Relaxed structures: AgCuAl3

In AgCuAl3, every Al atom was replaced by In or Sn. Each began in the structure of AgCuAl3, and the atoms and the lattice relaxed within its symmetry.

AgCuSn3 (P3m1), unstable to distortion according to a learned potential, relaxed in r2SCAN:
{"group": "P3m1", "cell": {"a": 4.377, "c": 6.887}, "sites": [["Ag", "1c", "2/3", "1/3", 0.8027], ["Cu", "1a", 0, 0, 0.2145], ["Sn", "1a", 0, 0, 0.6194], ["Sn", "1b", "1/3", "2/3", 0.0236], ["Sn", "1c", "2/3", "1/3", 0.3398]]}
